Crystal record: Ta3AgAu (Cm)

Ta3AgAu was modelled from Ta3Cu2 (I4/mmm) by replacing Cu by Ag, then replacing 50% of the Ag by Au in an ordered pattern, then rearranging the Au and Ag atoms into a pattern of space group Cm.

Our DFT code relaxed the cell in r2SCAN, with our DFT code's soft PAW datasets, plane waves to 500 eV, Gaussian smearing of 0.1 eV. That geometry also served for the hybrid HSE06 (our DFT code). A copy was also relaxed with the machine-learned potential PET-OMAD-S.

Computing times, on virtual CPUs of a shared AMD EPYC server
Method | k-points | One run
r2SCAN (our DFT code) | 7×7×7 | 3.1 min on 4 CPUs
r2SCAN (VASP) | 7×7×7 | not given
TM (VASP) | 7×7×7 | not given
r2SCAN+D3(BJ)-ATM (our DFT code) | 7×7×7 | 3.4 min on 2 CPUs
HSE06 (our DFT code) | 7×7×7 | 3.3 min on 16 CPUs
PET-OMAD-S | n/a | under 1 s on 1 CPU
One run is the wall time to compute the 15-atom cell from scratch, at fixed geometry with those k-points, plus any analysis of its bands, orbitals and charges, which differs between methods.

HSE06 tends to make a metal's bands too wide and its moments too large, so a GGA is often nearer to measurement. The density of states is a broadened average over interpolated bands, and can be 20% or more from the value at the Fermi level itself. The k-mesh alone can make changes of about 3% in the density of states, so its trend here is hardly resolved.

Method | Formation energy (eV/atom) | Volume per atom (Å³) | Bulk modulus (GPa) | Density of states within 0.4 eV of E_F (states/eV per atom)
r2SCAN | −0.015 | 17.53 | n/a | 0.56
HSE06 | n/a | n/a | n/a | 0.46
PET-OMAD-S | −0.035 | 17.17 | 182 | n/a

It has no band gap in r2SCAN, and the states at the Fermi level are mainly Ta d. It has none in HSE06 either.

At 0 K, PET-OMAD-S finds no imaginary vibration in a supercell of 30 atoms.

The crystal is monoclinic (Cm). Its primitive cell in POSCAR format:
Ta3AgAu
1.0
-3.3662 3.3667 0
-3.3703 -6.7361 0.0004
1.6828 -1.6836 7.7269
Au Ag Ta
3 3 9
Direct
0.5351 0.6717 0.3986
0.8644 0.3288 0.3999
0.4674 0.333 0.6017
0.2026 0.9997 0.4054
0.7972 0.9972 0.5972
0.132 0.6693 0.5947
0.6676 0.3343 0.0009
0.0009 0.0007 0.0011
0.3312 0.6651 0.9972
0.733 0.666 0.8
0.0657 0.3326 0.7988
0.4034 0.0015 0.8053
0.2691 0.3349 0.2034
0.5984 0.9995 0.1974
0.932 0.6656 0.1985